Relaxed structures: CoPt2Cu

In CoPt2Cu, every Co atom was replaced by Ni, Rh, Ag or Ir. Each began in the structure of CoPt2Cu, and the atoms and the lattice relaxed within its symmetry.

CoPt2Cu (Pmmm), spin-polarized, relaxed in LDA (VASP):
{"group": "Pmmm", "cell": {"a": 2.689, "b": 3.552, "c": 5.376}, "sites": [["Co", "1a", 0, 0, 0], ["Cu", "1c", 0, 0, 0.5], ["Pt", "2t", 0.5, 0.5, 0.2472]]}

CoPt2Cu (Pmmm), spin-polarized, relaxed in r2SCAN (our DFT code):
{"group": "Pmmm", "cell": {"a": 2.719, "b": 3.621, "c": 5.469}, "sites": [["Co", "1a", 0, 0, 0], ["Cu", "1c", 0, 0, 0.5], ["Pt", "2t", 0.5, 0.5, 0.2492]]}

CoPt2Cu (Pmmm), spin-polarized, relaxed in OFR2 (VASP):
{"group": "Pmmm", "cell": {"a": 2.705, "b": 3.599, "c": 5.429}, "sites": [["Co", "1a", 0, 0, 0], ["Cu", "1c", 0, 0, 0.5], ["Pt", "2t", 0.5, 0.5, 0.248]]}

CoPt2Cu (Pmmm), spin-polarized, relaxed in HISS (our DFT code):
{"group": "Pmmm", "cell": {"a": 2.76, "b": 3.639, "c": 5.52}, "sites": [["Co", "1a", 0, 0, 0], ["Cu", "1c", 0, 0, 0.5], ["Pt", "2t", 0.5, 0.5, 0.2519]]}

CoPt2Cu (Pmmm), spin-polarized, relaxed in HSE06 (our DFT code):
{"group": "Pmmm", "cell": {"a": 2.757, "b": 3.65, "c": 5.511}, "sites": [["Co", "1a", 0, 0, 0], ["Cu", "1c", 0, 0, 0.5], ["Pt", "2t", 0.5, 0.5, 0.2514]]}

NiPt2Cu (Pmmm), spin-polarized, relaxed in LDA (VASP):
{"group": "Pmmm", "cell": {"a": 2.695, "b": 3.53, "c": 5.379}, "sites": [["Cu", "1c", 0, 0, 0.5], ["Ni", "1a", 0, 0, 0], ["Pt", "2t", 0.5, 0.5, 0.2475]]}

NiPt2Cu (Pmmm), spin-polarized, relaxed in r2SCAN (our DFT code):
{"group": "Pmmm", "cell": {"a": 2.752, "b": 3.524, "c": 5.487}, "sites": [["Cu", "1c", 0, 0, 0.5], ["Ni", "1a", 0, 0, 0], ["Pt", "2t", 0.5, 0.5, 0.2474]]}

NiPt2Cu (Pmmm), spin-polarized, relaxed in HSE06 (our DFT code):
{"group": "Pmmm", "cell": {"a": 2.755, "b": 3.581, "c": 5.514}, "sites": [["Cu", "1c", 0, 0, 0.5], ["Ni", "1a", 0, 0, 0], ["Pt", "2t", 0.5, 0.5, 0.2491]]}

RhPt2Cu (Pmmm), relaxed in LDA (VASP):
{"group": "Pmmm", "cell": {"a": 2.698, "b": 3.77, "c": 5.343}, "sites": [["Cu", "1c", 0, 0, 0.5], ["Pt", "2t", 0.5, 0.5, 0.2526], ["Rh", "1a", 0, 0, 0]]}

RhPt2Cu (Pmmm), relaxed in r2SCAN (our DFT code):
{"group": "Pmmm", "cell": {"a": 2.729, "b": 3.818, "c": 5.397}, "sites": [["Cu", "1c", 0, 0, 0.5], ["Pt", "2t", 0.5, 0.5, 0.2526], ["Rh", "1a", 0, 0, 0]]}

RhPt2Cu (Pmmm), relaxed in HSE06 (our DFT code):
{"group": "Pmmm", "cell": {"a": 2.743, "b": 3.809, "c": 5.363}, "sites": [["Cu", "1c", 0, 0, 0.5], ["Pt", "2t", 0.5, 0.5, 0.2511], ["Rh", "1a", 0, 0, 0]]}

AgPt2Cu (Pmmm), relaxed in LDA (VASP):
{"group": "Pmmm", "cell": {"a": 2.728, "b": 3.781, "c": 5.525}, "sites": [["Ag", "1a", 0, 0, 0], ["Cu", "1c", 0, 0, 0.5], ["Pt", "2t", 0.5, 0.5, 0.2623]]}

AgPt2Cu (Pmmm), relaxed in r2SCAN (our DFT code):
{"group": "Pmmm", "cell": {"a": 2.753, "b": 3.862, "c": 5.607}, "sites": [["Ag", "1a", 0, 0, 0], ["Cu", "1c", 0, 0, 0.5], ["Pt", "2t", 0.5, 0.5, 0.2637]]}

AgPt2Cu (Pmmm), relaxed in HSE06 (our DFT code):
{"group": "Pmmm", "cell": {"a": 2.749, "b": 3.936, "c": 5.55}, "sites": [["Ag", "1a", 0, 0, 0], ["Cu", "1c", 0, 0, 0.5], ["Pt", "2t", 0.5, 0.5, 0.2613]]}

IrPt2Cu (Pmmm), relaxed in LDA (VASP):
{"group": "Pmmm", "cell": {"a": 2.707, "b": 3.815, "c": 5.344}, "sites": [["Cu", "1c", 0, 0, 0.5], ["Ir", "1a", 0, 0, 0], ["Pt", "2t", 0.5, 0.5, 0.2526]]}

IrPt2Cu (Pmmm), relaxed in r2SCAN (our DFT code):
{"group": "Pmmm", "cell": {"a": 2.731, "b": 3.853, "c": 5.392}, "sites": [["Cu", "1c", 0, 0, 0.5], ["Ir", "1a", 0, 0, 0], ["Pt", "2t", 0.5, 0.5, 0.2517]]}

IrPt2Cu (Pmmm), relaxed in OFR2 (VASP):
{"group": "Pmmm", "cell": {"a": 2.723, "b": 3.84, "c": 5.376}, "sites": [["Cu", "1c", 0, 0, 0.5], ["Ir", "1a", 0, 0, 0], ["Pt", "2t", 0.5, 0.5, 0.2521]]}

IrPt2Cu (Pmmm), relaxed in HISS (our DFT code):
{"group": "Pmmm", "cell": {"a": 2.74, "b": 3.816, "c": 5.348}, "sites": [["Cu", "1c", 0, 0, 0.5], ["Ir", "1a", 0, 0, 0], ["Pt", "2t", 0.5, 0.5, 0.2498]]}

IrPt2Cu (Pmmm), relaxed in HSE06 (our DFT code):
{"group": "Pmmm", "cell": {"a": 2.74, "b": 3.838, "c": 5.368}, "sites": [["Cu", "1c", 0, 0, 0.5], ["Ir", "1a", 0, 0, 0], ["Pt", "2t", 0.5, 0.5, 0.2498]]}

RhPt2Cu (Pmmm), held on the lattice of CoPt2Cu, relaxed in PBEsol (our DFT code):
{"group": "Pmmm", "cell": {"a": 2.706, "b": 3.586, "c": 5.41}, "sites": [["Cu", "1c", 0, 0, 0.5], ["Pt", "2t", 0.5, 0.5, 0.2548], ["Rh", "1a", 0, 0, 0]]}

RhPt2Cu (Pmmm), held on the lattice of CoPt2Cu, relaxed in LDA (VASP):
{"group": "Pmmm", "cell": {"a": 2.689, "b": 3.552, "c": 5.376}, "sites": [["Cu", "1c", 0, 0, 0.5], ["Pt", "2t", 0.5, 0.5, 0.2552], ["Rh", "1a", 0, 0, 0]]}

RhPt2Cu (Pmmm), held on the lattice of CoPt2Cu, relaxed in r2SCAN (our DFT code):
{"group": "Pmmm", "cell": {"a": 2.719, "b": 3.621, "c": 5.469}, "sites": [["Cu", "1c", 0, 0, 0.5], ["Pt", "2t", 0.5, 0.5, 0.2551], ["Rh", "1a", 0, 0, 0]]}

RhPt2Cu (Pmmm), held on the lattice of CoPt2Cu, relaxed in HSE06 (our DFT code):
{"group": "Pmmm", "cell": {"a": 2.757, "b": 3.649, "c": 5.512}, "sites": [["Cu", "1c", 0, 0, 0.5], ["Pt", "2t", 0.5, 0.5, 0.2519], ["Rh", "1a", 0, 0, 0]]}
